Relaxed structures: CaSi2

Films of CaSi2 with (11-20) faces were cut to different thicknesses. Each has the bulk's composition, and bare surfaces. The in-plane lattice was held at the bulk's, and all atoms relaxed.

The (11-20) surface of CaSi2 (P-3m1), 5.8 Å film, relaxed in PBEsol (VASP):
9
Lattice="4.8326 0 0 0 6.702 0 0 0 16.8696" pbc="T T F"
Si 2.416 1.188 6.303
Ca 0 3.351 6.336
Si 2.416 5.514 6.303
Ca 0 0 8.435
Si 2.416 2.162 8.435
Si 2.416 4.54 8.435
Ca 0 3.351 10.534
Si 2.416 1.188 10.566
Si 2.416 5.514 10.566

The (11-20) surface of CaSi2 (P-3m1), 5.8 Å film, relaxed in PBE (CP2K):
9
Lattice="4.945 0 0 0 6.7375 0 0 0 16.8696" pbc="T T F"
Si 2.472 1.198 6.289
Ca 0 3.369 6.275
Si 2.472 5.539 6.289
Ca 0 0 8.435
Si 2.472 2.174 8.435
Si 2.472 4.563 8.435
Si 2.472 1.198 10.58
Ca 0 3.369 10.594
Si 2.472 5.539 10.58

The (11-20) surface of CaSi2 (P-3m1), 7.7 Å film, relaxed in PBEsol (VASP):
12
Lattice="4.8326 0 0 0 6.702 0 0 0 18.8044" pbc="T T F"
Si 2.417 1.193 6.244
Si 2.416 5.509 6.244
Ca 0 3.351 6.364
Ca 0 0 8.168
Si 2.416 2.173 8.357
Si 2.417 4.529 8.357
Si 2.417 1.178 10.447
Si 2.416 5.524 10.447
Ca 0 3.351 10.637
Ca 0 0 12.44
Si 2.416 2.158 12.561
Si 2.417 4.544 12.561

The (11-20) surface of CaSi2 (P-3m1), 7.7 Å film, relaxed in PBE (CP2K):
12
Lattice="4.945 0 0 0 6.7375 0 0 0 18.8044" pbc="T T F"
Si 2.473 1.201 6.221
Si 2.472 5.536 6.221
Ca 0 3.369 6.298
Ca 0 0 8.15
Si 2.47 2.184 8.353
Si 2.475 4.553 8.353
Si 2.475 1.185 10.452
Si 2.47 5.553 10.452
Ca 0 3.369 10.654
Ca 0 0 12.506
Si 2.472 2.168 12.583
Si 2.473 4.57 12.583

The (11-20) surface of CaSi2 (P-3m1), 9.7 Å film, relaxed in PBEsol (VASP):
15
Lattice="4.8326 0 0 0 6.702 0 0 0 20.7392" pbc="T T F"
Si 2.43 1.183 6.279
Si 2.403 5.52 6.279
Ca 0 3.351 6.365
Ca 0 0 8.183
Si 2.197 2.189 8.391
Si 2.636 4.513 8.391
Si 2.868 1.097 10.37
Ca 0 3.351 10.37
Si 1.965 5.605 10.37
Si 2.197 2.189 12.348
Si 2.636 4.513 12.348
Ca 0 0 12.556
Ca 0 3.351 14.374
Si 2.43 1.183 14.46
Si 2.403 5.52 14.46

The (11-20) surface of CaSi2 (P-3m1), 9.7 Å film, relaxed in PBE (CP2K):
15
Lattice="4.945 0 0 0 6.7375 0 0 0 20.7392" pbc="T T F"
Si 2.492 1.188 6.258
Ca 0 3.369 6.291
Si 2.453 5.549 6.258
Ca 0 0 8.187
Si 2.216 2.204 8.379
Si 2.729 4.533 8.379
Si 2.913 1.113 10.37
Ca 0 3.369 10.37
Si 2.032 5.624 10.37
Si 2.216 2.204 12.36
Si 2.729 4.533 12.36
Ca 0 0 12.552
Ca 0 3.369 14.448
Si 2.492 1.188 14.482
Si 2.453 5.549 14.482

The (11-20) surface of CaSi2 (P-3m1), 11.6 Å film, relaxed in PBEsol (VASP):
18
Lattice="4.8326 0 0 0 6.702 0 0 0 22.674" pbc="T T F"
Si 2.443 1.181 6.279
Si 2.39 5.521 6.279
Ca 0 3.351 6.362
Ca 0 0 8.18
Si 2.186 2.189 8.387
Si 2.647 4.513 8.387
Ca 0 3.351 10.315
Si 2.84 1.112 10.377
Si 1.993 5.59 10.377
Si 1.993 2.239 12.297
Si 2.84 4.463 12.297
Ca 0 0 12.359
Si 2.647 1.162 14.287
Si 2.186 5.54 14.287
Ca 0 3.351 14.494
Ca 0 0 16.312
Si 2.39 2.17 16.395
Si 2.443 4.532 16.395

The (11-20) surface of CaSi2 (P-3m1), 11.6 Å film, relaxed in PBE (CP2K):
18
Lattice="4.945 0 0 0 6.7375 0 0 0 22.674" pbc="T T F"
Si 2.508 1.186 6.255
Ca 0 3.369 6.28
Si 2.437 5.552 6.255
Ca 0 0 8.164
Si 2.195 2.206 8.373
Si 2.75 4.531 8.373
Ca 0 3.369 10.313
Si 2.898 1.122 10.366
Si 2.047 5.615 10.366
Si 2.047 2.247 12.308
Si 2.898 4.491 12.308
Ca 0 0 12.361
Si 2.75 1.163 14.301
Si 2.195 5.575 14.301
Ca 0 3.369 14.51
Ca 0 0 16.394
Si 2.437 2.183 16.419
Si 2.508 4.554 16.419
